Relaxed structures: Mg3TaIr4

In Mg3TaIr4, one Ir atom in 16 was replaced by Fe, Ni or Pt. All runs used one cell of 32 atoms, in which the atoms and the lattice relaxed.

Mg3TaIr4 (P4/mmm), relaxed in PBEsol (VASP):
{"group": "P4/mmm", "cell": {"a": 4.378, "c": 6.209}, "sites": [["Ir", "4i", 0, 0.5, 0.2531], ["Mg", "1a", 0, 0, 0], ["Mg", "1b", 0, 0, 0.5], ["Mg", "1c", 0.5, 0.5, 0], ["Ta", "1d", 0.5, 0.5, 0.5]]}

Fe substituting for Ir in Mg3TaIr4 (P4/mmm), 1 in 16, spin-polarized, relaxed in PBEsol (VASP):
32
Lattice="0 8.7661 0 -8.7422 0 0 4.3711 4.3831 6.1945" pbc="T T T"
Mg -6.581 2.192 0.015
Mg -2.161 2.192 0.015
Mg 0 4.387 0.001
Mg 0 8.763 0.001
Ir -4.371 2.192 1.555
Fe 0 2.192 1.616
Ir -6.566 4.374 1.57
Ir -2.176 4.374 1.57
Ir -4.371 6.575 1.565
Ir 0 6.575 1.567
Ir -6.566 8.775 1.57
Ir -2.176 8.775 1.57
Ta -2.17 2.192 3.078
Ta 2.17 2.192 3.078
Mg -4.371 4.379 3.094
Mg 0 4.391 3.099
Ta -2.185 6.575 3.099
Ta 2.185 6.575 3.099
Mg -4.371 8.77 3.094
Mg 0 8.758 3.099
Ir -2.188 4.388 4.629
Ir 2.188 4.388 4.629
Ir -4.371 6.575 4.634
Ir 0 6.575 4.638
Ir -2.188 8.761 4.629
Ir 2.188 8.761 4.629
Ir -4.371 10.958 4.616
Ir 0 10.958 4.595
Mg 0 8.769 6.194
Mg -2.185 10.958 6.188
Mg 2.185 10.958 6.188
Mg 0 13.147 6.194

Ni substituting for Ir in Mg3TaIr4 (P4/mmm), 1 in 16, relaxed in PBEsol (VASP):
32
Lattice="0 8.7369 0 -8.7386 0 0 4.3693 4.3685 6.2159" pbc="T T T"
Mg 0 0.015 0.01
Mg -6.582 2.184 0.016
Mg -2.156 2.184 0.016
Mg 0 4.354 0.01
Ir -4.369 2.184 1.564
Ni 0 2.184 1.606
Ir -6.555 4.358 1.576
Ir -2.184 4.358 1.576
Ir -4.369 6.553 1.571
Ir 0 6.553 1.57
Ir -6.555 8.748 1.576
Ir -2.184 8.748 1.576
Mg -4.369 4.366 3.106
Mg 0 4.353 3.093
Ta -2.176 6.553 3.112
Ta 2.176 6.553 3.112
Mg -4.369 8.739 3.106
Mg 0 8.752 3.093
Ta -6.547 10.921 3.111
Ta -2.191 10.921 3.111
Ir -2.185 4.373 4.642
Ir 2.185 4.373 4.642
Ir -4.369 6.553 4.632
Ir 0 6.553 4.645
Ir -2.185 8.732 4.642
Ir 2.185 8.732 4.642
Ir -4.369 10.921 4.637
Ir 0 10.921 4.619
Mg 0 4.371 6.21
Mg 0 8.735 6.21
Mg -2.186 10.921 6.213
Mg 2.186 10.921 6.213

Pt substituting for Ir in Mg3TaIr4 (P4/mmm), 1 in 16, relaxed in PBEsol (VASP):
32
Lattice="0 8.7438 0 -8.7614 0 0 4.3807 4.3719 6.2323" pbc="T T T"
Mg -6.567 6.558 0.005
Mg -2.195 6.558 0.005
Pt 0 2.186 1.55
Ir -4.381 2.186 1.579
Ir -6.569 4.367 1.581
Ir -2.192 4.367 1.581
Ir -4.381 6.558 1.582
Ir 0 6.558 1.579
Ir -6.569 8.748 1.581
Ir -2.192 8.748 1.581
Mg -4.381 4.376 3.116
Mg 0 4.372 3.116
Ta -2.185 6.558 3.118
Ta 2.185 6.558 3.118
Mg -4.381 8.739 3.116
Mg 0 8.743 3.116
Ta -6.539 10.93 3.14
Ta -2.223 10.93 3.14
Ir 0 10.93 4.643
Ir -2.189 4.372 4.653
Ir 2.189 4.372 4.653
Ir -4.381 6.558 4.651
Ir 0 6.558 4.651
Ir -2.189 8.744 4.653
Ir 2.189 8.744 4.653
Ir -4.381 10.93 4.656
Mg 0 4.372 6.23
Mg -2.179 6.558 6.227
Mg 2.179 6.558 6.227
Mg 0 8.744 6.23
Mg -4.381 8.755 6.225
Mg -4.381 13.104 6.225
